Computed properties of CsCu3SSe (P3m1)

The starting structure is a calculated one from the Open Quantum Materials Database.

How was it computed?
Structure relaxed by r2SCAN in our DFT code. Relaxed separately: the hybrid HSE06 (our DFT code), PBEsol (our DFT code) and the machine-learned potential PET-OMAD-S.

Computing times, on virtual CPUs of a shared Intel Xeon server
Method | k-points | One run
r2SCAN (our DFT code) | 5×5×4 | 69 s on 1 CPU
PBEsol (our DFT code) | 5×5×4 | 49 s on 1 CPU
r2SCAN+SOC (our DFT code) | 5×5×4 | 2.8 min on 1 CPU
MS0 (VASP) | 5×5×4 | not given
HSE06 (our DFT code) | 3×3×3 | 2.6 min on 1 CPU
HSE03 (VASP) | 3×3×3 | not given
PET-OMAD-S | n/a | under 1 s on 1 CPU
One run is the wall time to compute the 6-atom cell from scratch, at fixed geometry with those k-points, plus any analysis of its bands, orbitals and charges, which differs between methods. Semilocal runs correct the energies, forces and stresses of HSE06 (our DFT code) and HSE03 (VASP) for a coarse k-mesh, and a single run's time leaves them out.

The formation energy's elemental references include the S8 molecule. The HSE06 k-mesh is coarse, which can put its gap about 0.05 eV off.

What does the calculation predict?
Property | Method and value
Band gap (eV) | r2SCAN gives 1.72, HSE06 gives 2.84, PBEsol gives 1.41
Formation energy (eV/atom) | r2SCAN gives −0.579, HSE06 gives −0.656, PBEsol gives −0.446, PET-OMAD-S gives −0.444
Volume per atom (Å³) | r2SCAN gives 28.47, HSE06 gives 30.17, PBEsol gives 27.34, PET-OMAD-S gives 27.26
Mean static permittivity | r2SCAN gives 6.6, PBEsol gives 7.5
Bulk modulus (GPa) | HSE06 gives 13, PBEsol gives 19, PET-OMAD-S gives 18
Harmonic-mean electron mass (m_e) | r2SCAN gives 0.575, HSE06 gives 0.468, PBEsol gives 0.559
Harmonic-mean hole mass (m_e) | r2SCAN gives 0.65, HSE06 gives 0.78, PBEsol gives 0.57
Long-wavelength refractive index | r2SCAN gives 2.22, PBEsol gives 2.38

In r2SCAN the gap is indirect; the conduction edge is mainly Cu p.

What is known of its stability?
At 0 K, r2SCAN finds no imaginary vibration at the zone centre.

Where are the atoms?
The crystal is trigonal (P3m1). Its primitive cell in POSCAR format:
CsCu3SSe
1.0
5.3136 0 0
-2.6568 4.6017 0
0 0 6.9858
S Cu Se Cs
1 3 1 1
Direct
0.6667 0.3333 0.2698
0.5002 0.4998 0.4885
0.5002 0.0005 0.4885
0.9995 0.4998 0.4885
0.3333 0.6667 0.7307
0 0 0.0142